Relaxed structures: Na2UF6

In Na2UF6, every Na atom was replaced by K, Cu or Ag. Each began in the structure of Na2UF6, and the atoms and the lattice relaxed within its symmetry.

Na2UF6 (P321), spin-polarized, relaxed in PBEsol+U (our DFT code):
{"group": "P321", "cell": {"a": 5.974, "c": 3.742}, "sites": [["F", "3e", 0, 0.6266, 0], ["F", "3f", 0, 0.2493, 0.5], ["Na", "2d", "1/3", "2/3", 0.4215], ["U", "1a", 0, 0, 0]]}

Na2UF6 (P321), spin-polarized, relaxed in GAM (VASP):
{"group": "P321", "cell": {"a": 6.079, "c": 3.781}, "sites": [["F", "3e", 0, 0.6293, 0], ["F", "3f", 0, 0.2498, 0.5], ["Na", "2d", "1/3", "2/3", 0.411], ["U", "1a", 0, 0, 0]]}

Na2UF6 (P321), spin-polarized, relaxed in HSE06 (our DFT code):
{"group": "P321", "cell": {"a": 6.01, "c": 3.719}, "sites": [["F", "3e", 0, 0.6285, 0], ["F", "3f", 0, 0.2477, 0.5], ["Na", "2d", "1/3", "2/3", 0.4183], ["U", "1a", 0, 0, 0]]}

Na2UF6 (P321), spin-polarized, relaxed in HISS (our DFT code):
{"group": "P321", "cell": {"a": 5.984, "c": 3.718}, "sites": [["F", "3e", 0, 0.6268, 0], ["F", "3f", 0, 0.2476, 0.5], ["Na", "2d", "1/3", "2/3", 0.4205], ["U", "1a", 0, 0, 0]]}

Cu2UF6 (P321), spin-polarized, unstable to distortion according to a learned potential, relaxed in r2SCAN (our DFT code):
{"group": "P321", "cell": {"a": 5.771, "c": 3.802}, "sites": [["Cu", "2d", "1/3", "2/3", 0.3513], ["F", "3e", 0, 0.609, 0], ["F", "3f", 0, 0.2601, 0.5], ["U", "1a", 0, 0, 0]]}

Cu2UF6 (P321), spin-polarized, unstable to distortion according to a learned potential, relaxed in HSE06 (our DFT code):
{"group": "P321", "cell": {"a": 6.029, "c": 3.714}, "sites": [["Cu", "2d", "1/3", "2/3", 0.3026], ["F", "3e", 0, 0.6287, 0], ["F", "3f", 0, 0.2476, 0.5], ["U", "1a", 0, 0, 0]]}

Cu2UF6 (P321), spin-polarized, unstable to distortion according to a learned potential, relaxed in HISS (our DFT code):
{"group": "P321", "cell": {"a": 5.905, "c": 3.756}, "sites": [["Cu", "2d", "1/3", "2/3", 0.3566], ["F", "3e", 0, 0.624, 0], ["F", "3f", 0, 0.2509, 0.5], ["U", "1a", 0, 0, 0]]}

Ag2UF6 (P-62m), spin-polarized, relaxed in PBEsol+U (our DFT code):
{"group": "P-62m", "cell": {"a": 6.203, "c": 3.715}, "sites": [["Ag", "2d", "1/3", "2/3", 0.5], ["F", "3f", 0, 0.6378, 0], ["F", "3g", 0, 0.2388, 0.5], ["U", "1a", 0, 0, 0]]}

Ag2UF6 (P-62m), spin-polarized, relaxed in GAM (VASP):
{"group": "P-62m", "cell": {"a": 6.403, "c": 3.786}, "sites": [["Ag", "2d", "1/3", "2/3", 0.5], ["F", "3f", 0, 0.6466, 0], ["F", "3g", 0, 0.2362, 0.5], ["U", "1a", 0, 0, 0]]}

Ag2UF6 (P-62m), spin-polarized, relaxed in r2SCAN (our DFT code):
{"group": "P-62m", "cell": {"a": 6.225, "c": 3.707}, "sites": [["Ag", "2d", "1/3", "2/3", 0.5], ["F", "3f", 0, 0.6378, 0], ["F", "3g", 0, 0.2382, 0.5], ["U", "1a", 0, 0, 0]]}

Ag2UF6 (P-62m), spin-polarized, relaxed in HSE06 (our DFT code):
{"group": "P-62m", "cell": {"a": 6.317, "c": 3.728}, "sites": [["Ag", "2d", "1/3", "2/3", 0.5], ["F", "3f", 0, 0.6458, 0], ["F", "3g", 0, 0.2349, 0.5], ["U", "1a", 0, 0, 0]]}

Ag2UF6 (P-62m), spin-polarized, relaxed in HISS (our DFT code):
{"group": "P-62m", "cell": {"a": 6.276, "c": 3.726}, "sites": [["Ag", "2d", "1/3", "2/3", 0.5], ["F", "3f", 0, 0.6435, 0], ["F", "3g", 0, 0.2353, 0.5], ["U", "1a", 0, 0, 0]]}
